Crystal record: Cu2V3S6Te (P-62m)

Cu2V3S6Te was derived from Ag2V3S6Te (P-62m) by replacing Ag by Cu.

We optimised the atoms and lattice with plane-wave r2SCAN in VASP, keeping the symmetry. For comparison we relaxed it with PBEsol (Quantum ESPRESSO), the machine-learned potential PET-MAD-S 1.6 and LDA (VASP).

Computing times, on virtual CPUs of a shared Intel Xeon server
Method | k-points | One run
r2SCAN (VASP) | 6×6×4 | not given
PBEsol (Quantum ESPRESSO) | 6×6×4 | 2.3 min on 8 CPUs
LDA (VASP) | 6×6×4 | not given
rSCAN (VASP) | 6×6×4 | not given
PET-MAD-S 1.6 | n/a | under 1 s on 1 CPU
One run is the wall time to compute the 12-atom cell from scratch, at fixed geometry with those k-points, plus any analysis of its bands, orbitals and charges, which differs between methods.

A machine-learned potential finds that this structure, once disturbed, distorts and gains at least 11 meV per atom. The formation energy's elemental references include the S8 molecule. The density of states is a broadened average over interpolated bands, and can be 20% or more from the value at the Fermi level itself.

The crystal is hexagonal (P-62m). Its primitive cell in POSCAR format:
Cu2V3S6Te
1.0
4.76 0 -2.7482
-4.76 0 -2.7482
0 7.647 0
S V Cu Te
6 3 2 1
Direct
0.3333 0.6667 0.1984
0.3333 0.6667 0.8016
0.6667 0.3333 0.1984
0.6667 0.3333 0.8016
0 0 0.1709
0 0 0.8291
0.6514 0.6514 0
0.3486 0 0
0 0.3486 0
0.6667 0.3333 0.5
0.3333 0.6667 0.5
0 0 0.5

At 0 K, local-orbital vdW-DF-cx in the program SIESTA finds it unstable, with imaginary vibration at the zone centre (down to 44i cm⁻¹).

Method | Formation energy (eV/atom) | Volume per atom (Å³) | Density of states within 0.4 eV of E_F (states/eV per atom) | Highest phonon at Γ (cm⁻¹)
r2SCAN | −0.785 | 16.67 | 0.47 | n/a
PBEsol | −0.778 | 15.92 | 0.43 | n/a
PET-MAD-S 1.6 | −0.789 | 16.76 | n/a | 474
LDA | −0.859 | 15.58 | 0.42 | n/a

It has no band gap in r2SCAN, and the states at the Fermi level are mainly V d.